Relaxed structures from a DFT study of Na on Hf's site in HfZrO4 (Cmmm)

They can include metastable forms and reference structures, such as a clean host or a free molecule. Learned potentials proposed many of the starting structures, and made any amorphous part.

A periodic cell (Hf11NaO48Zr12, charge -3), relaxed in r2SCAN:
72
Lattice="6.855 -6.8707 0 -6.855 -6.8707 0 0 0 -9.7154" pbc="T T T"
O -4.667 -6.893 -9.714
O 1.352 -3.443 -9.714
Zr -0.003 -10.347 -8.096
O -3.431 -8.993 -8.092
O 3.434 -8.993 -8.093
O -0.009 -8.187 -8.092
Zr -3.475 -6.873 -8.125
Zr 3.464 -6.873 -8.127
O -0.004 -5.556 -8.092
O -3.437 -4.751 -8.096
O 3.429 -4.751 -8.094
Zr -0.006 -3.394 -8.094
O 0.015 -12.311 -7.898
O -0.013 -1.435 -7.889
O -1.365 -10.246 -6.46
O 1.361 -10.236 -6.461
O -4.758 -6.877 -6.465
O -2.078 -6.87 -6.464
Hf -0.005 -6.87 -6.486
O 2.072 -6.873 -6.471
O 4.75 -6.865 -6.466
Hf 6.851 -6.868 -6.512
O -1.366 -3.509 -6.457
O 1.36 -3.501 -6.462
Hf -3.431 -3.44 -6.475
Hf 3.425 -3.439 -6.477
O 0.001 -12.391 -4.862
Zr -0.001 -10.32 -4.861
O -3.463 -8.987 -4.858
O 3.462 -8.986 -4.86
O -0.005 -8.189 -4.86
Zr -3.41 -6.875 -4.859
Zr 3.401 -6.873 -4.86
O -0.002 -5.553 -4.859
O -3.47 -4.758 -4.859
O 3.456 -4.759 -4.86
Zr -0.002 -3.418 -4.86
O -0.004 -1.349 -4.863
O -1.365 -10.242 -3.259
O 1.36 -10.234 -3.258
O -4.759 -6.875 -3.252
O 4.75 -6.868 -3.254
O -1.366 -3.507 -3.259
O 1.36 -3.503 -3.259
O -2.081 -6.871 -3.247
Hf -0.004 -6.869 -3.232
O 2.071 -6.873 -3.249
Hf 6.85 -6.869 -3.208
Hf -3.43 -3.438 -3.243
Hf 3.425 -3.439 -3.241
O 0.003 -12.309 -1.827
O -0.007 -1.434 -1.83
Zr -0.003 -10.348 -1.627
O -3.434 -8.996 -1.626
O 3.434 -8.993 -1.625
O -0.008 -8.185 -1.624
Zr -3.474 -6.872 -1.591
Zr 3.462 -6.872 -1.593
O -0.004 -5.556 -1.626
O -3.442 -4.75 -1.623
O 3.428 -4.751 -1.622
Zr -0.003 -3.394 -1.624
O -1.357 -10.303 -0.002
O 1.352 -10.291 -0.001
Hf 3.424 -10.303 -0.001
O -2.066 -6.867 -0.001
Hf -0.006 -6.873 -0.001
O 2.054 -6.876 -0.002
O 4.656 -6.869 -0.002
Na 6.85 -6.866 -0.002
O -1.358 -3.444 -0.003
Hf 3.425 -3.436 -0.002

A periodic cell (Hf11NaO48Zr12, charge -1), relaxed in r2SCAN:
72
Lattice="6.855 -6.8707 0 -6.855 -6.8707 0 0 0 -9.7154" pbc="T T T"
O -1.334 -10.344 -9.685
O -2.217 -6.873 -9.711
O 4.594 -6.832 -9.706
Hf -3.398 -3.417 -9.704
O -5.246 -6.241 -8.882
O 0.499 -12.475 -8.142
Zr 0.07 -10.244 -8.119
O 3.408 -8.965 -8.088
O -3.464 -8.942 -8.118
O -0.018 -8.208 -8.107
Zr 3.387 -6.852 -8.142
O -0.057 -5.593 -8.109
O -3.292 -4.698 -8.065
O 3.385 -4.733 -8.104
Zr 0.003 -3.432 -8.098
Zr -3.446 -6.811 -8.029
O -0.062 -1.474 -7.9
O -1.325 -10.402 -6.562
Hf -3.432 -10.296 -6.494
O 1.368 -10.259 -6.47
Hf 0.007 -6.861 -6.469
O -2.111 -6.839 -6.474
O 4.776 -6.792 -6.527
O 1.368 -3.525 -6.462
Hf -3.396 -3.409 -6.467
Hf -0.01 -0.123 -6.481
O -4.778 -6.923 -6.396
O 2.058 -6.87 -6.449
O -1.343 -3.509 -6.438
O 0.008 -12.431 -4.898
Zr -0.007 -10.368 -4.872
O -3.408 -8.975 -4.875
O -0.05 -8.221 -4.894
Zr -3.47 -6.853 -4.89
Zr 3.466 -6.843 -4.879
O -0.009 -5.591 -4.853
O -3.467 -4.748 -4.854
O 3.467 -4.737 -4.866
Zr 0 -3.473 -4.85
O 0.004 -1.367 -4.881
O 3.491 -8.958 -4.85
Hf -3.426 -10.294 -3.254
O -1.358 -10.266 -3.259
O 1.352 -10.24 -3.275
O -2.051 -6.875 -3.281
Hf 0.078 -6.939 -3.251
O 2.093 -6.882 -3.276
O 4.767 -6.854 -3.252
O -1.365 -3.527 -3.259
O 1.374 -3.534 -3.271
Hf 3.427 -10.28 -3.243
Hf -6.85 -6.869 -3.2
O -4.727 -6.867 -3.225
O 0.042 -1.465 -1.877
O 0.025 -12.355 -1.797
Zr -3.27 -6.846 -1.776
O -0.063 -5.597 -1.651
Zr 0.003 -10.398 -1.63
O 3.449 -8.983 -1.627
O -3.477 -8.932 -1.596
O -0.074 -8.207 -1.623
Zr 3.463 -6.854 -1.603
O -3.466 -4.775 -1.601
O 3.438 -4.725 -1.634
Zr 0.017 -3.42 -1.635
Na -0.159 -0.213 -0.081
Hf -3.421 -10.305 0
O 1.373 -10.261 -0.019
Hf -0.042 -6.863 -0.034
O 1.992 -6.866 -0.034
O 1.354 -3.464 -0.004
O -1.338 -3.436 -0.025

A periodic cell (Hf11NaO48Zr12, charge +1), relaxed in r2SCAN:
72
Lattice="6.855 -6.8707 0 -6.855 -6.8707 0 0 0 -9.7154" pbc="T T T"
O -1.368 -10.366 -9.696
O -2.193 -6.867 -9.694
O 4.633 -6.836 -9.711
O -5.213 -5.882 -8.846
O 0.586 -12.403 -8.097
Zr -0.034 -10.112 -8.144
O -3.476 -8.974 -8.127
O 3.403 -8.998 -8.088
O -0.065 -8.144 -8.104
Zr 3.433 -6.865 -8.147
O -0.037 -5.562 -8.108
O -3.382 -4.781 -8.102
O 3.373 -4.754 -8.107
Zr -0.01 -3.408 -8.107
Zr -3.293 -6.937 -7.96
O 0.049 -1.414 -7.937
O -1.357 -10.391 -6.553
O 1.335 -10.324 -6.54
Hf 3.417 -10.277 -6.458
O 2.095 -6.872 -6.462
Hf 0.07 -6.818 -6.461
O 4.819 -6.814 -6.524
O -1.383 -3.509 -6.477
O 1.336 -3.525 -6.465
Hf 3.389 -3.472 -6.482
O -4.742 -6.94 -6.448
O -2.068 -6.862 -6.435
Hf 0.014 -0.175 -6.399
O 0.066 -12.446 -4.894
Zr -0.046 -10.377 -4.873
O -3.442 -8.988 -4.885
O 3.449 -8.983 -4.869
O 0.01 -8.234 -4.922
Zr -3.508 -6.871 -4.854
Zr 3.477 -6.853 -4.871
O -3.497 -4.764 -4.87
O 3.445 -4.753 -4.859
O 0.026 -1.39 -4.852
O 0.012 -5.593 -4.841
Zr -0.026 -3.503 -4.843
O -1.376 -10.28 -3.272
O 1.322 -10.242 -3.279
Hf 0.098 -6.97 -3.251
O -2.033 -6.894 -3.317
O 2.111 -6.9 -3.274
O 4.793 -6.856 -3.261
O -1.396 -3.533 -3.27
O 1.34 -3.527 -3.266
Hf 3.396 -3.418 -3.252
Hf 3.393 -10.315 -3.249
Hf -6.829 -6.865 -3.167
O -4.708 -6.882 -3.19
O 0.052 -12.355 -1.758
Zr -3.193 -6.865 -1.774
O 0.029 -1.462 -1.85
O -0.072 -5.592 -1.671
Zr -0.02 -10.381 -1.636
O 3.44 -8.994 -1.646
O -3.479 -8.937 -1.588
O -0.098 -8.195 -1.611
Zr 3.495 -6.857 -1.612
O -3.496 -4.791 -1.594
O 3.425 -4.738 -1.65
Zr -0.034 -3.422 -1.64
Na -0.101 -0.189 -0.078
Hf 3.403 -10.255 -0.038
O 1.327 -10.193 -0.01
O 2.025 -6.879 -0.033
Hf 0.008 -6.81 -0.05
O 1.324 -3.476 -0.02
Hf 3.391 -3.476 -0.021
O -1.382 -3.437 0

A periodic cell (Hf11NaO48Zr12, atomic moments summing to 0.9 μB), relaxed in r2SCAN:
72
Lattice="6.855 -6.8707 0 -6.855 -6.8707 0 0 0 -9.7154" pbc="T T T"
O -1.355 -10.352 -9.689
O -2.197 -6.869 -9.701
O 4.614 -6.834 -9.709
O -5.272 -5.967 -8.882
O 0.52 -12.44 -8.127
Zr 0.005 -10.128 -8.132
O -3.476 -8.95 -8.127
O 3.414 -8.987 -8.093
O -0.058 -8.15 -8.105
Zr 3.417 -6.864 -8.142
O -0.051 -5.57 -8.104
O -3.363 -4.761 -8.096
O 3.382 -4.745 -8.106
Zr -0.011 -3.411 -8.102
Zr -3.312 -6.876 -7.969
O 0.02 -1.432 -7.926
O -1.346 -10.381 -6.554
O 1.342 -10.297 -6.519
Hf 3.427 -10.291 -6.472
O 2.084 -6.87 -6.458
Hf 0.055 -6.824 -6.456
O 4.804 -6.812 -6.522
O -1.365 -3.503 -6.459
O 1.349 -3.529 -6.464
Hf 3.4 -3.455 -6.486
O -4.751 -6.932 -6.449
O -2.081 -6.86 -6.43
Hf 0 -0.173 -6.413
O 0.054 -12.443 -4.896
Zr -0.016 -10.371 -4.879
O -3.44 -8.983 -4.88
O 3.463 -8.979 -4.867
O -0.003 -8.225 -4.912
Zr -3.52 -6.866 -4.854
Zr 3.471 -6.858 -4.873
O -3.49 -4.764 -4.862
O 3.457 -4.751 -4.865
O 0.026 -1.385 -4.853
O 0.009 -5.593 -4.839
Zr -0.014 -3.5 -4.848
O -1.364 -10.274 -3.273
O 1.336 -10.242 -3.271
Hf 0.092 -6.97 -3.251
O -2.035 -6.891 -3.322
O 2.105 -6.895 -3.273
O 4.781 -6.86 -3.256
O -1.382 -3.53 -3.267
O 1.358 -3.536 -3.269
Hf 3.413 -3.425 -3.255
Hf 3.408 -10.3 -3.249
Hf -6.841 -6.857 -3.174
O -4.715 -6.875 -3.187
O 0.036 -1.463 -1.867
O 0.029 -12.358 -1.762
Zr -3.197 -6.864 -1.781
O -0.075 -5.594 -1.671
Zr -0.012 -10.39 -1.633
O 3.446 -8.994 -1.634
O -3.472 -8.936 -1.594
O -0.095 -8.196 -1.609
Zr 3.477 -6.86 -1.607
O -3.481 -4.794 -1.601
O 3.433 -4.736 -1.643
Zr -0.008 -3.42 -1.641
Na -0.143 -0.233 -0.087
Hf 3.43 -10.284 -0.014
O 1.344 -10.217 -0.011
O 2.011 -6.871 -0.03
Hf -0.008 -6.811 -0.047
O 1.338 -3.477 -0.015
Hf 3.408 -3.459 -0.013
O -1.358 -3.435 -0.016

A periodic cell (Hf23NaO96Zr24, charge -3), relaxed in r2SCAN:
144
Lattice="-13.71 0 0 -6.855 -6.8707 9.7154 -6.855 6.8707 9.7154" pbc="T T T"
Hf -6.856 0.001 0
O -4.802 0.001 0
Na 0 0 0
Zr -10.326 0.001 1.587
Zr -3.385 0.001 1.587
Hf -13.71 0.001 3.194
Hf -6.856 0.001 3.248
O -15.808 0.003 3.259
O -11.613 0 3.259
O -8.927 0.001 3.251
O -4.784 0 3.251
Zr -10.272 0.001 4.838
Zr -3.439 0.001 4.838
Zr -13.71 -3.43 4.853
Zr -6.855 -3.439 4.863
O -17.121 -2.113 4.85
O -10.298 -2.113 4.851
O -13.71 -1.338 4.906
O -6.856 -1.32 4.852
O -13.71 1.339 4.905
O -6.855 1.322 4.852
O -17.122 2.114 4.851
O -10.299 2.114 4.85
Zr -13.71 3.432 4.853
Hf -17.143 -3.427 6.476
O -15.059 -3.441 6.484
O -12.361 -3.441 6.484
Hf -10.277 -3.428 6.476
O -8.215 -3.371 6.453
O -5.495 -3.37 6.453
O -15.796 0.001 6.482
Hf -13.71 0.001 6.464
O -11.625 0.001 6.482
O -8.939 0.001 6.48
Hf -6.856 0.001 6.495
O -4.772 0.001 6.48
Hf -17.143 3.429 6.476
O -15.059 3.443 6.484
O -12.361 3.443 6.484
Hf -10.277 3.429 6.476
O -8.215 3.371 6.453
O -5.495 3.372 6.453
O -6.853 -5.441 7.883
O -6.857 5.441 7.881
O -13.71 -5.543 8.096
O -17.138 -4.745 8.086
O -10.284 -4.745 8.086
Zr -6.855 -3.484 8.095
Zr -13.71 -3.439 8.093
O -17.129 -2.109 8.104
O -10.291 -2.109 8.104
O -13.71 -1.326 8.107
O -6.855 -1.31 8.093
Zr -17.138 0.001 8.09
Zr -10.283 0.001 8.09
O -13.71 1.328 8.107
O -6.855 1.311 8.094
O -17.129 2.111 8.104
O -10.292 2.111 8.104
Zr -13.71 3.44 8.093
Zr -6.855 3.485 8.095
O -17.136 4.747 8.085
O -10.284 4.747 8.086
O -13.71 5.545 8.096
O -15.764 -6.868 9.716
O -9.056 -6.869 9.716
O -19.213 -3.429 9.716
Hf -17.147 -3.446 9.716
O -15.058 -3.441 9.716
O -12.363 -3.441 9.716
Hf -10.274 -3.448 9.716
O -8.207 -3.432 9.716
O -18.476 0.001 9.716
O -15.791 0.001 9.716
Hf -13.71 0.001 9.716
O -11.629 0.001 9.716
O -8.944 0 9.716
Hf -6.855 0 9.716
O -19.213 3.434 9.716
Hf -17.147 3.45 9.716
O -15.058 3.443 9.715
O -12.363 3.443 9.716
Hf -10.274 3.449 9.716
O -8.208 3.433 9.715
O -18.365 6.867 9.716
O -13.71 -5.543 11.336
O -17.138 -4.745 11.345
O -10.284 -4.745 11.345
Zr -20.565 -3.484 11.336
Zr -13.71 -3.439 11.338
O -17.129 -2.109 11.328
O -10.291 -2.109 11.328
O -20.565 -1.31 11.338
O -13.71 -1.326 11.324
Zr -17.138 0.001 11.341
Zr -10.282 0.001 11.341
O -20.566 1.311 11.338
O -13.711 1.328 11.324
O -17.129 2.111 11.327
O -10.291 2.111 11.327
Zr -13.71 3.44 11.338
Zr -20.566 3.485 11.336
O -17.136 4.747 11.346
O -10.283 4.747 11.346
O -13.711 5.545 11.335
O -20.561 -5.441 11.549
O -20.568 5.442 11.55
O -15.059 -3.441 12.947
O -12.362 -3.441 12.947
Hf -20.565 0.001 12.936
O -15.795 0.001 12.949
O -11.625 0.001 12.949
O -15.059 3.443 12.947
O -12.362 3.443 12.947
O -21.925 -3.372 12.978
O -19.205 -3.369 12.979
Hf -17.144 -3.427 12.956
Hf -10.277 -3.428 12.955
O -22.649 0.001 12.951
O -18.482 0.001 12.951
Hf -13.71 0.001 12.967
O -21.925 3.371 12.979
O -19.205 3.372 12.978
Hf -17.143 3.429 12.955
Hf -10.277 3.429 12.955
O -13.711 -1.338 14.526
O -13.71 1.339 14.526
Zr -13.71 -3.43 14.579
O -17.121 -2.113 14.581
O -10.298 -2.113 14.58
O -20.566 -1.32 14.58
Zr -23.982 0.001 14.594
Zr -17.148 0.001 14.594
O -20.565 1.322 14.58
O -17.122 2.114 14.581
O -10.299 2.114 14.581
O -22.637 0.001 16.181
Hf -20.565 0.001 16.184
O -18.494 0.001 16.18
O -15.807 0.002 16.173
Hf -13.71 0.001 16.237
O -11.613 0 16.172
Zr -24.036 0.001 17.845
Zr -17.095 0.001 17.845

A periodic cell (Hf23NaO96Zr24, charge -1), relaxed in r2SCAN:
144
Lattice="-13.71 0 0 -6.855 -6.8707 9.7154 -6.855 6.8707 9.7154" pbc="T T T"
Hf -6.915 0 0.01
Zr -3.46 -0.006 1.588
Zr -10.302 0.065 1.731
O -15.779 0.08 3.212
Hf -13.699 -0.117 3.253
O -8.957 0.035 3.275
Hf -6.851 0.005 3.259
O -4.795 -0.003 3.272
O -11.62 -0.042 3.375
O -17.1 -2.11 4.849
O -6.881 -1.324 4.847
Zr -17.116 0.008 4.838
O -10.278 -2.103 4.873
O -13.725 -1.352 4.895
Zr -10.271 0.018 4.913
O -13.706 1.31 4.891
O -6.866 1.314 4.858
O -17.112 2.118 4.868
O -10.29 2.132 4.86
Zr -13.704 3.391 4.855
Zr -6.84 3.44 4.871
O -15.062 -3.459 6.491
O -12.361 -3.455 6.481
Hf -17.148 -3.41 6.478
Hf -10.271 -3.427 6.481
O -8.207 -3.407 6.47
O -5.496 -3.375 6.451
O -15.787 0.004 6.482
Hf -13.711 0.002 6.491
O -11.629 0 6.512
O -8.924 0.001 6.519
Hf -6.839 -0.022 6.491
O -4.755 -0.004 6.465
Hf -17.146 3.438 6.475
O -15.06 3.445 6.48
O -12.368 3.44 6.482
Hf -10.269 3.436 6.489
O -8.208 3.372 6.458
O -5.484 3.359 6.454
O -6.811 -5.484 7.919
O -6.804 5.418 7.852
O -13.781 -5.566 8.088
O -17.166 -4.77 8.108
O -10.289 -4.751 8.089
Zr -6.844 -3.524 8.093
Zr -13.696 -3.442 8.096
O -17.11 -2.107 8.105
O -10.273 -2.116 8.115
O -13.712 -1.331 8.105
O -6.845 -1.33 8.099
Zr -17.133 0.009 8.091
Zr -10.276 -0.002 8.111
O -13.717 1.323 8.108
O -6.834 1.298 8.091
O -17.123 2.134 8.104
O -10.293 2.112 8.113
Zr -13.715 3.429 8.099
Zr -6.852 3.46 8.093
O -17.194 4.809 8.111
O -10.289 4.755 8.096
O -13.783 5.546 8.1
O -15.945 -6.864 9.723
O -9.113 -6.846 9.735
O -12.352 -3.452 9.717
Hf -10.259 -3.457 9.718
O -19.183 -3.405 9.711
Hf -17.11 -3.428 9.739
O -15.038 -3.427 9.709
O -18.473 0.012 9.712
O -15.794 0.011 9.718
Hf -13.716 -0.006 9.725
O -11.629 -0.007 9.722
O -8.924 -0.009 9.716
Hf -6.838 0.003 9.684
O -19.222 3.428 9.725
Hf -10.28 3.449 9.72
O -8.208 3.433 9.711
Hf -17.153 3.461 9.725
O -15.07 3.456 9.715
O -12.372 3.454 9.717
Na -7.005 6.657 9.65
O -11.729 6.863 9.706
O -8.174 -3.495 9.755
O -18.961 -6.232 10.584
O -20.067 -5.601 11.325
O -13.761 -5.55 11.333
O -10.325 -4.76 11.337
Zr -20.487 -3.378 11.318
Zr -13.695 -3.435 11.343
O -17.14 -2.081 11.332
O -10.254 -2.12 11.337
O -20.537 -1.34 11.336
O -13.71 -1.329 11.326
Zr -17.145 0.028 11.336
Zr -10.261 -0.005 11.307
O -20.568 1.283 11.336
O -13.721 1.328 11.323
O -17.134 2.142 11.336
O -10.288 2.105 11.327
Zr -20.577 3.434 11.34
Zr -13.72 3.436 11.339
O -17.198 4.806 11.327
O -13.769 5.554 11.337
O -16.991 -4.689 11.391
O -10.292 4.748 11.357
O -20.622 5.401 11.568
O -21.873 -3.552 12.897
O -12.342 -3.464 12.947
Hf -10.265 -3.458 12.944
O -22.648 -0.005 12.946
O -15.798 0.005 12.947
O -11.634 0 12.909
O -12.37 3.446 12.948
O -15.072 3.453 12.945
O -19.19 -3.388 12.979
Hf -17.103 -3.385 12.979
O -15.03 -3.397 12.966
Hf -20.558 0.005 12.953
O -18.482 0.003 12.961
Hf -13.731 -0.002 12.963
O -21.931 3.332 12.99
O -19.217 3.369 12.988
Hf -10.284 3.419 12.956
Hf -17.156 3.467 12.963
O -13.681 -1.333 14.526
Zr -10.343 0 14.499
O -13.7 1.333 14.526
O -23.976 -2.114 14.556
O -17.111 -2.088 14.608
O -20.582 -1.346 14.565
Zr -17.118 0.02 14.587
O -20.561 1.294 14.587
O -17.124 2.127 14.571
O -10.31 2.105 14.587
Zr -20.577 3.398 14.578
Zr -13.721 3.427 14.576
O -22.624 -0.001 16.126
Hf -20.5 -0.035 16.182
O -18.49 0.001 16.18
O -15.8 0.013 16.194
Hf -13.708 -0.001 16.231
O -11.586 0.002 16.176
Zr -23.845 0.027 17.639
Zr -17.116 0.005 17.847

A periodic cell (Hf11NaO48Zr12, charge -1), relaxed in HSE06:
72
Lattice="6.855 -6.8707 0 -6.855 -6.8707 0 0 0 -9.7154" pbc="T T T"
O -1.319 -10.348 -9.688
O -2.249 -6.871 -9.713
O 4.58 -6.829 -9.707
Hf -3.399 -3.424 -9.705
O -5.257 -6.234 -8.879
O 0.523 -12.477 -8.14
Zr 0.075 -10.243 -8.124
O 3.408 -8.959 -8.094
O -3.47 -8.934 -8.115
O -0.023 -8.217 -8.107
Zr 3.386 -6.853 -8.142
O -0.056 -5.591 -8.108
O -3.291 -4.704 -8.058
O 3.387 -4.74 -8.107
Zr 0.006 -3.435 -8.099
Zr -3.446 -6.808 -8.021
O -0.061 -1.489 -7.903
O -1.312 -10.397 -6.563
Hf -3.431 -10.296 -6.495
O 1.357 -10.256 -6.473
Hf 0.013 -6.862 -6.468
O -2.12 -6.84 -6.473
O 4.762 -6.805 -6.527
O 1.359 -3.525 -6.462
Hf -3.395 -3.401 -6.467
Hf -0.013 -0.125 -6.484
O -4.765 -6.924 -6.393
O 2.072 -6.871 -6.447
O -1.332 -3.505 -6.44
O 0.008 -12.423 -4.897
Zr -0.005 -10.371 -4.878
O -3.407 -8.968 -4.872
O -0.047 -8.228 -4.892
Zr -3.465 -6.853 -4.889
Zr 3.466 -6.842 -4.876
O -0.009 -5.583 -4.855
O -3.463 -4.753 -4.855
O 3.464 -4.746 -4.866
Zr 0.001 -3.47 -4.853
O 0.006 -1.373 -4.884
O 3.487 -8.948 -4.847
Hf -3.427 -10.296 -3.253
O -1.346 -10.276 -3.264
O 1.342 -10.247 -3.277
O -2.062 -6.872 -3.273
Hf 0.085 -6.939 -3.251
O 2.103 -6.879 -3.276
O -1.352 -3.519 -3.262
O 1.362 -3.532 -3.272
Hf 3.429 -10.279 -3.242
Hf -6.853 -6.868 -3.198
O -4.715 -6.866 -3.23
O 4.753 -6.854 -3.244
O 0.041 -1.47 -1.865
O 0.022 -12.344 -1.793
Zr -3.271 -6.844 -1.777
Zr 0.003 -10.4 -1.636
O 3.454 -8.975 -1.623
O -3.478 -8.924 -1.603
O -0.073 -8.209 -1.625
Zr 3.455 -6.854 -1.598
O -0.059 -5.592 -1.649
O -3.467 -4.781 -1.609
O 3.437 -4.733 -1.632
Zr 0.016 -3.415 -1.638
Na -0.166 -0.226 -0.074
Hf -3.419 -10.297 0
O 1.363 -10.252 -0.025
Hf -0.044 -6.864 -0.034
O 1.997 -6.868 -0.029
O 1.345 -3.461 -0.007
O -1.327 -3.436 -0.025

A periodic cell (Hf11NaO48Zr12, charge -3), relaxed in HSE06:
72
Lattice="6.855 -6.8707 0 -6.855 -6.8707 0 0 0 -9.7154" pbc="T T T"
Zr -0.004 -10.356 -8.092
O -3.43 -8.988 -8.092
O 3.432 -8.988 -8.093
O -0.007 -8.194 -8.093
Zr -3.476 -6.873 -8.133
Zr 3.467 -6.872 -8.13
O -0.003 -5.549 -8.093
O -3.438 -4.756 -8.095
O 3.427 -4.756 -8.095
Zr -0.004 -3.386 -8.092
O 0.007 -12.299 -7.898
O -0.011 -1.445 -7.894
O -1.355 -10.244 -6.458
O 1.35 -10.236 -6.457
O -4.742 -6.875 -6.468
O -2.092 -6.87 -6.468
Hf -0.005 -6.87 -6.486
O 2.083 -6.874 -6.469
O 4.736 -6.866 -6.467
Hf 6.851 -6.87 -6.524
O -1.356 -3.509 -6.457
O 1.349 -3.503 -6.458
Hf -3.431 -3.439 -6.476
Hf 3.423 -3.438 -6.476
O -0.001 -12.389 -4.859
Zr -0.003 -10.326 -4.86
O -3.462 -8.98 -4.859
O 3.459 -8.98 -4.859
O -0.005 -8.198 -4.859
Zr -3.413 -6.875 -4.859
Zr 3.406 -6.873 -4.86
O -0.002 -5.546 -4.859
O -3.468 -4.765 -4.859
O 3.455 -4.765 -4.859
Zr -0.003 -3.414 -4.859
O -0.005 -1.353 -4.859
O -1.355 -10.242 -3.26
O 1.349 -10.236 -3.26
O -4.744 -6.874 -3.251
O 4.736 -6.868 -3.251
O -1.355 -3.507 -3.261
O 1.349 -3.503 -3.261
O -2.091 -6.871 -3.249
Hf -0.004 -6.87 -3.233
O 2.083 -6.873 -3.25
Hf 6.851 -6.871 -3.194
Hf -3.43 -3.438 -3.242
Hf 3.424 -3.437 -3.242
O 0.002 -12.298 -1.822
O -0.007 -1.445 -1.824
Zr -0.003 -10.355 -1.627
O -3.432 -8.988 -1.626
O 3.431 -8.987 -1.625
O -0.006 -8.193 -1.625
Zr -3.475 -6.872 -1.589
Zr 3.466 -6.872 -1.587
O -0.002 -5.549 -1.626
O -3.44 -4.757 -1.623
O 3.427 -4.755 -1.624
Zr -0.003 -3.386 -1.627
O -1.346 -10.3 -0.002
O 1.34 -10.292 -0.001
Hf 3.424 -10.306 -0.002
O -4.645 -6.883 -0.002
O -2.071 -6.867 -0.003
Hf -0.004 -6.872 -0.002
O 2.063 -6.875 -0.001
O 4.636 -6.869 -0.001
Na 6.851 -6.867 -0.001
O -1.346 -3.447 -0.003
O 1.339 -3.443 -0.001
Hf 3.423 -3.435 -0.002

A periodic cell (Hf11NaO48Zr12, charge -2, net moment 1 μB), relaxed in HSE06:
72
Lattice="6.855 -6.8707 0 -6.855 -6.8707 0 0 0 -9.7154" pbc="T T T"
O -1.339 -10.306 -9.692
O 1.332 -10.302 -9.693
O -4.644 -6.859 -9.711
O 4.638 -6.856 -9.711
Zr -0.004 -10.141 -8.102
O -3.429 -8.988 -8.092
O 3.423 -8.988 -8.091
O -0.004 -8.145 -8.099
Zr -3.454 -6.876 -8.136
Zr 3.448 -6.876 -8.135
O -0.003 -5.536 -8.093
O -3.425 -4.761 -8.101
O 3.416 -4.76 -8.101
Zr -0.004 -3.395 -8.096
O -0.001 -12.32 -7.922
O -0.007 -1.446 -7.891
O -1.343 -10.284 -6.499
O 1.335 -10.285 -6.5
O -2.089 -6.862 -6.464
O 2.082 -6.863 -6.465
O -4.775 -6.838 -6.491
Hf -0.004 -6.822 -6.464
O 4.768 -6.837 -6.49
Hf -3.422 -3.451 -6.482
O -1.351 -3.512 -6.454
O 1.343 -3.51 -6.454
Hf 3.414 -3.451 -6.482
Hf -0.003 -0.131 -6.414
O -0.004 -12.411 -4.856
Zr -0.004 -10.357 -4.866
O -3.463 -8.976 -4.878
O 3.457 -8.976 -4.878
O -0.003 -8.214 -4.892
Zr -3.413 -6.867 -4.857
Zr 3.406 -6.867 -4.857
O -3.473 -4.763 -4.856
O 3.464 -4.763 -4.857
O -0.003 -5.56 -4.837
Zr -0.004 -3.47 -4.845
O -0.004 -1.383 -4.828
O -1.345 -10.244 -3.266
O 1.337 -10.242 -3.265
O -4.749 -6.878 -3.251
O -2.092 -6.885 -3.262
O 2.085 -6.886 -3.261
O 4.742 -6.876 -3.251
O -1.358 -3.5 -3.261
O 1.35 -3.499 -3.261
Hf -0.004 -13.73 -3.163
Hf -3.428 -10.295 -3.245
Hf 3.421 -10.295 -3.245
Hf -0.003 -6.933 -3.235
O -0.001 -12.304 -1.792
O -0.005 -1.446 -1.815
O -0.002 -5.552 -1.661
Zr -0.003 -10.359 -1.623
O -3.43 -8.985 -1.62
O 3.425 -8.985 -1.621
O -0.005 -8.195 -1.602
Zr -3.476 -6.868 -1.593
Zr 3.469 -6.867 -1.592
O -3.444 -4.752 -1.632
O 3.435 -4.752 -1.632
Zr -0.004 -3.388 -1.631
O -2.067 -6.866 -0.006
O 2.06 -6.867 -0.006
Hf -0.003 -6.795 -0.037
O -1.344 -3.451 -0.004
Hf -3.423 -3.441 -0.004
O 1.337 -3.45 -0.004
Hf 3.415 -3.442 -0.004
Na -0.003 -0.068 -0.009

A periodic cell (Hf11NaO48Zr12, charge +1), relaxed in HSE06:
72
Lattice="6.855 -6.8707 0 -6.855 -6.8707 0 0 0 -9.7154" pbc="T T T"
O -1.36 -10.386 -9.684
O -2.224 -6.824 -9.677
O -1.4 -3.49 -9.714
O -4.943 -5.689 -8.715
O -3.816 -4.912 -8.186
O 0.706 -12.339 -8.09
Zr -0.014 -10.128 -8.127
O -3.451 -9.034 -8.117
O 3.44 -9.041 -8.105
O -0.129 -8.149 -8.108
Zr 3.462 -6.894 -8.149
O -0.025 -5.557 -8.1
O 3.367 -4.803 -8.11
Zr -0.029 -3.4 -8.107
Zr -3.209 -7.089 -7.926
O 0.032 -1.424 -7.947
O -1.35 -10.415 -6.555
O 1.312 -10.185 -6.493
O -4.693 -6.998 -6.486
O 2.134 -6.917 -6.465
Hf 0.104 -6.823 -6.455
O 4.816 -6.82 -6.523
O -1.423 -3.557 -6.503
O 1.315 -3.531 -6.466
Hf 3.379 -3.533 -6.467
Hf 3.368 -10.205 -6.403
O -2.052 -6.849 -6.405
Hf 0.04 -0.152 -6.428
O 0.087 -12.432 -4.895
Zr -0.043 -10.358 -4.874
O -3.435 -8.994 -4.902
O 3.467 -8.981 -4.856
O -0.015 -8.219 -4.905
Zr -3.521 -6.883 -4.857
Zr 3.496 -6.849 -4.863
O -3.53 -4.776 -4.899
Zr -0.048 -3.495 -4.861
O 0.025 -1.381 -4.872
O 0.033 -5.575 -4.845
O 3.435 -4.776 -4.838
Hf -3.467 -10.258 -3.255
O -1.378 -10.276 -3.269
O 1.309 -10.234 -3.273
Hf 0.103 -6.961 -3.255
O -2.047 -6.868 -3.334
O 2.131 -6.906 -3.28
O 4.788 -6.856 -3.256
Hf -3.479 -3.494 -3.255
O -1.396 -3.53 -3.277
O 1.316 -3.501 -3.279
Hf -6.828 -6.855 -3.158
O -4.68 -6.9 -3.182
O 0.073 -12.333 -1.761
Zr -3.175 -6.874 -1.776
O 0.019 -1.45 -1.822
O 3.437 -8.98 -1.689
O -0.055 -5.575 -1.672
O 3.41 -4.755 -1.666
Zr -0.038 -10.371 -1.637
O -3.463 -8.936 -1.572
O -0.123 -8.183 -1.607
Zr 3.486 -6.844 -1.621
O -3.496 -4.798 -1.602
Zr -0.033 -3.399 -1.648
Hf 3.399 -10.179 -0.111
O 1.316 -10.162 -0.023
O 2.043 -6.908 -0.028
O 4.628 -6.864 -0.014
Hf 0.021 -6.794 -0.044
O 1.309 -3.475 -0.021
Hf 3.392 -3.526 -0.027
Na -0.085 -0.118 -0.048
